Relaxed structures: Ni2CuAl2

Films of Ni2CuAl2 with (11-20) faces were cut to different thicknesses. Each has the bulk's composition, and bare surfaces. The in-plane lattice was held at the bulk's, and all atoms relaxed.

Ni2CuAl2 (P3m1), relaxed in r2SCAN:
{"group": "P3m1", "cell": {"a": 3.959, "c": 9.666}, "sites": [["Al", "1a", 0, 0, 0.521], ["Al", "1b", "1/3", "2/3", 0.3236], ["Al", "1b", "1/3", "2/3", 0.8206], ["Al", "1c", "2/3", "1/3", 0.1703], ["Cu", "1a", 0, 0, 0.9934], ["Cu", "1c", "2/3", "1/3", 0.6769], ["Ni", "1b", "1/3", "2/3", 0.0736], ["Ni", "1b", "1/3", "2/3", 0.5709], ["Ni", "1c", "2/3", "1/3", 0.4248], ["Ni", "1c", "2/3", "1/3", 0.9249]]}

Ni2CuAl2 (P3m1), relaxed in PBEsol:
{"group": "P3m1", "cell": {"a": 3.951, "c": 9.655}, "sites": [["Al", "1a", 0, 0, 0.524], ["Al", "1b", "1/3", "2/3", 0.3231], ["Al", "1b", "1/3", "2/3", 0.8196], ["Al", "1c", "2/3", "1/3", 0.1699], ["Cu", "1a", 0, 0, 0.9938], ["Cu", "1c", "2/3", "1/3", 0.6771], ["Ni", "1b", "1/3", "2/3", 0.0726], ["Ni", "1b", "1/3", "2/3", 0.57], ["Ni", "1c", "2/3", "1/3", 0.4249], ["Ni", "1c", "2/3", "1/3", 0.9249]]}

Ni2CuAl2 (P3m1), relaxed in r2SCAN+rVV10:
{"group": "P3m1", "cell": {"a": 3.948, "c": 9.647}, "sites": [["Al", "1a", 0, 0, 0.5214], ["Al", "1b", "1/3", "2/3", 0.3235], ["Al", "1b", "1/3", "2/3", 0.8203], ["Al", "1c", "2/3", "1/3", 0.1704], ["Cu", "1a", 0, 0, 0.9931], ["Cu", "1c", "2/3", "1/3", 0.677], ["Ni", "1b", "1/3", "2/3", 0.0733], ["Ni", "1b", "1/3", "2/3", 0.571], ["Ni", "1c", "2/3", "1/3", 0.425], ["Ni", "1c", "2/3", "1/3", 0.9249]]}

The (11-20) surface of Ni2CuAl2 (P3m1), 4.0 Å film, relaxed in r2SCAN:
20
Lattice="9.6661 0 0 0 6.8575 0 0 0 14.9756" pbc="T T F"
Cu 9.581 3.435 6.321
Al 4.656 3.495 6.395
Ni 4.218 1.131 6.538
Al 6.589 1.12 6.455
Al 7.981 5.71 6.548
Ni 8.985 1.06 6.632
Cu 3.131 5.788 6.649
Al 1.784 1.017 6.688
Ni 0.671 5.764 6.68
Ni 5.567 5.767 6.686
Ni 0.671 2.335 8.295
Ni 5.567 2.339 8.29
Cu 3.131 2.359 8.327
Al 1.784 4.446 8.287
Ni 8.985 4.489 8.344
Al 7.981 2.282 8.427
Ni 4.218 4.56 8.437
Al 6.589 4.549 8.52
Al 4.656 0.067 8.581
Cu 9.581 0.006 8.655

The (11-20) surface of Ni2CuAl2 (P3m1), 4.0 Å film, relaxed in PBEsol:
20
Lattice="9.6547 0 0 0 6.8435 0 0 0 14.9756" pbc="T T F"
Cu 9.551 3.426 6.329
Al 6.593 1.124 6.429
Al 4.607 3.506 6.39
Ni 4.223 1.128 6.523
Al 7.977 5.682 6.545
Ni 8.984 1.055 6.619
Cu 3.134 5.771 6.646
Al 1.792 1.014 6.69
Ni 0.676 5.748 6.682
Ni 5.565 5.763 6.713
Ni 0.676 2.326 8.294
Cu 3.134 2.35 8.329
Ni 5.565 2.342 8.263
Al 1.792 4.436 8.285
Al 7.977 2.26 8.431
Ni 8.984 4.476 8.357
Ni 4.223 4.55 8.453
Al 6.593 4.546 8.547
Cu 9.551 0.004 8.647
Al 4.607 0.084 8.586

The (11-20) surface of Ni2CuAl2 (P3m1), 4.0 Å film, relaxed in r2SCAN+rVV10:
20
Lattice="9.6466 0 0 0 6.8384 0 0 0 14.9756" pbc="T T F"
Cu 9.572 3.422 6.321
Al 6.578 1.122 6.449
Al 4.643 3.486 6.383
Ni 4.209 1.124 6.543
Al 7.962 5.686 6.538
Ni 8.969 1.054 6.636
Cu 3.121 5.77 6.648
Al 1.78 1.027 6.669
Ni 0.671 5.748 6.681
Ni 5.552 5.753 6.69
Ni 0.671 2.329 8.295
Ni 5.552 2.334 8.285
Cu 3.121 2.35 8.327
Al 1.78 4.446 8.306
Ni 8.969 4.474 8.34
Al 7.962 2.267 8.437
Ni 4.209 4.543 8.432
Al 6.578 4.541 8.527
Al 4.643 0.067 8.593
Cu 9.572 0.003 8.655

The (11-20) surface of Ni2CuAl2 (P3m1), 5.9 Å film, relaxed in r2SCAN:
30
Lattice="9.6661 0 0 0 6.8575 0 0 0 16.9511" pbc="T T F"
Ni 4.202 1.147 6.507
Al 6.571 1.133 6.494
Cu 9.598 3.417 6.48
Al 4.664 3.47 6.467
Ni 0.72 5.712 6.527
Al 8.002 5.693 6.547
Ni 8.962 1.078 6.574
Cu 3.131 5.788 6.625
Ni 5.561 5.754 6.583
Al 1.764 1.079 6.71
Al 4.681 0.033 8.476
Ni 0.709 2.323 8.476
Cu 3.143 2.31 8.476
Ni 5.576 2.307 8.476
Al 8.008 2.278 8.476
Ni 8.933 4.55 8.476
Al 1.708 4.559 8.476
Ni 4.118 4.579 8.476
Al 6.517 4.559 8.476
Cu 0.081 6.824 8.476
Al 1.764 1.079 10.241
Cu 3.131 5.788 10.327
Ni 4.202 1.147 10.444
Ni 8.962 1.078 10.377
Ni 0.72 5.712 10.424
Al 8.002 5.693 10.404
Ni 5.561 5.754 10.368
Al 6.571 1.133 10.457
Cu 9.598 3.417 10.471
Al 4.664 3.47 10.484

The (11-20) surface of Ni2CuAl2 (P3m1), 5.9 Å film, relaxed in PBEsol:
30
Lattice="9.6547 0 0 0 6.8435 0 0 0 16.9511" pbc="T T F"
Ni 4.2 1.139 6.495
Al 6.567 1.142 6.485
Cu 9.574 3.409 6.476
Al 4.633 3.466 6.457
Ni 0.72 5.697 6.536
Al 7.996 5.671 6.539
Ni 8.957 1.075 6.566
Ni 5.555 5.748 6.59
Cu 3.129 5.769 6.624
Al 1.769 1.068 6.727
Al 4.639 0.041 8.476
Ni 0.708 2.326 8.476
Cu 3.143 2.307 8.476
Ni 5.572 2.306 8.476
Al 8.006 2.27 8.476
Ni 8.936 4.541 8.476
Al 1.723 4.554 8.476
Ni 4.133 4.566 8.476
Al 6.52 4.552 8.476
Cu 0.068 6.817 8.476
Al 1.769 1.068 10.224
Cu 3.129 5.769 10.328
Ni 8.957 1.075 10.385
Ni 0.72 5.697 10.415
Ni 5.555 5.748 10.361
Al 7.996 5.671 10.412
Ni 4.2 1.139 10.456
Al 6.567 1.142 10.467
Cu 9.574 3.409 10.475
Al 4.633 3.466 10.494

The (11-20) surface of Ni2CuAl2 (P3m1), 5.9 Å film, relaxed in r2SCAN+rVV10:
30
Lattice="9.6466 0 0 0 6.8384 0 0 0 16.9511" pbc="T T F"
Ni 4.192 1.142 6.509
Al 6.559 1.135 6.489
Cu 9.583 3.406 6.482
Al 4.648 3.462 6.461
Ni 0.719 5.696 6.529
Al 7.985 5.67 6.541
Ni 8.947 1.073 6.578
Ni 5.547 5.74 6.584
Cu 3.123 5.77 6.628
Al 1.761 1.085 6.7
Al 4.671 0.032 8.476
Ni 0.708 2.315 8.476
Cu 3.137 2.299 8.476
Ni 5.562 2.302 8.476
Al 7.991 2.27 8.476
Al 1.706 4.546 8.476
Al 6.504 4.549 8.476
Ni 8.917 4.539 8.476
Ni 4.11 4.563 8.476
Cu 0.087 6.804 8.476
Al 1.761 1.085 10.251
Cu 3.123 5.77 10.323
Ni 4.192 1.142 10.442
Ni 8.947 1.073 10.373
Ni 0.719 5.696 10.422
Ni 5.547 5.74 10.367
Al 7.985 5.67 10.41
Al 6.559 1.135 10.463
Cu 9.583 3.406 10.469
Al 4.648 3.462 10.49

The (11-20) surface of Ni2CuAl2 (P3m1), 7.9 Å film, relaxed in r2SCAN:
40
Lattice="9.6661 0 0 0 6.8575 0 0 0 18.9267" pbc="T T F"
Cu 9.387 3.42 6.408
Ni 4.233 1.113 6.489
Al 6.601 1.131 6.487
Al 4.686 3.461 6.45
Al 7.967 5.671 6.485
Ni 8.989 1.025 6.578
Ni 0.695 5.671 6.609
Cu 3.117 5.75 6.622
Ni 5.551 5.765 6.59
Al 1.804 0.999 6.716
Ni 0.731 2.364 8.329
Cu 3.153 2.332 8.425
Ni 5.588 2.287 8.429
Ni 4.155 4.595 8.445
Ni 8.945 4.602 8.433
Al 4.647 0.027 8.525
Al 8.038 2.288 8.481
Al 6.536 4.58 8.487
Cu 0.099 0.017 8.56
Al 1.739 4.618 8.62
Al 1.739 1.189 10.306
Al 6.536 1.151 10.44
Cu 0.099 3.446 10.367
Al 4.647 3.456 10.402
Al 8.038 5.717 10.446
Ni 4.155 1.166 10.481
Ni 8.945 1.173 10.493
Ni 5.588 5.716 10.498
Cu 3.153 5.761 10.501
Ni 0.731 5.792 10.598
Al 1.804 4.428 12.21
Ni 0.695 2.242 12.318
Cu 3.117 2.322 12.305
Ni 5.551 2.336 12.337
Ni 8.989 4.454 12.349
Al 7.967 2.243 12.442
Ni 4.233 4.541 12.438
Al 6.601 4.56 12.44
Al 4.686 0.032 12.476
Cu 9.387 6.849 12.519

The (11-20) surface of Ni2CuAl2 (P3m1), 7.9 Å film, relaxed in PBEsol:
40
Lattice="9.6547 0 0 0 6.8435 0 0 0 18.9267" pbc="T T F"
Cu 9.343 3.406 6.407
Al 4.668 3.456 6.443
Ni 4.23 1.107 6.487
Al 6.6 1.137 6.482
Al 7.958 5.649 6.475
Ni 8.985 1.015 6.584
Ni 0.692 5.647 6.62
Cu 3.112 5.736 6.625
Ni 5.542 5.758 6.598
Al 1.804 0.988 6.723
Ni 0.733 2.369 8.32
Cu 3.152 2.33 8.424
Ni 5.582 2.287 8.43
Ni 4.159 4.586 8.444
Ni 8.945 4.595 8.433
Al 4.615 0.031 8.525
Al 8.037 2.283 8.487
Al 6.535 4.572 8.493
Cu 0.107 0.021 8.567
Al 1.748 4.617 8.631
Al 1.748 1.196 10.296
Al 6.535 1.151 10.434
Cu 0.107 3.443 10.36
Al 4.615 3.453 10.401
Al 8.037 5.705 10.439
Ni 4.159 1.164 10.482
Ni 8.945 1.174 10.494
Ni 5.582 5.708 10.497
Cu 3.152 5.752 10.503
Ni 0.733 5.791 10.607
Al 1.804 4.409 12.203
Ni 0.692 2.225 12.306
Cu 3.112 2.315 12.301
Ni 5.542 2.336 12.328
Ni 8.985 4.437 12.343
Ni 4.23 4.529 12.44
Al 6.6 4.559 12.445
Al 4.668 0.034 12.484
Al 7.958 2.227 12.452
Cu 9.343 6.828 12.52

The (11-20) surface of Ni2CuAl2 (P3m1), 7.9 Å film, relaxed in r2SCAN+rVV10:
40
Lattice="9.6466 0 0 0 6.8384 0 0 0 18.9267" pbc="T T F"
Cu 9.39 3.409 6.411
Al 4.67 3.451 6.446
Ni 4.222 1.106 6.495
Al 6.589 1.133 6.482
Al 7.95 5.649 6.482
Ni 8.974 1.022 6.584
Ni 0.695 5.659 6.615
Cu 3.107 5.735 6.627
Ni 5.536 5.75 6.594
Al 1.799 1.011 6.705
Ni 0.73 2.356 8.334
Cu 3.146 2.323 8.43
Ni 5.574 2.281 8.429
Ni 4.144 4.581 8.445
Ni 8.929 4.586 8.432
Al 4.637 0.026 8.529
Al 8.021 2.279 8.485
Al 6.522 4.568 8.487
Cu 0.097 0.017 8.563
Al 1.736 4.604 8.623
Al 1.736 1.185 10.304
Al 6.522 1.149 10.439
Cu 0.097 3.436 10.364
Al 4.637 3.445 10.398
Al 8.021 5.698 10.442
Ni 4.144 1.162 10.481
Ni 8.929 1.167 10.495
Cu 3.146 5.742 10.497
Ni 5.574 5.7 10.497
Ni 0.73 5.775 10.593
Al 1.799 4.43 12.221
Ni 0.695 2.24 12.311
Cu 3.107 2.316 12.299
Ni 5.536 2.331 12.333
Ni 8.974 4.441 12.343
Al 7.95 2.23 12.445
Ni 4.222 4.525 12.432
Al 6.589 4.552 12.445
Al 4.67 0.032 12.48
Cu 9.39 6.828 12.515
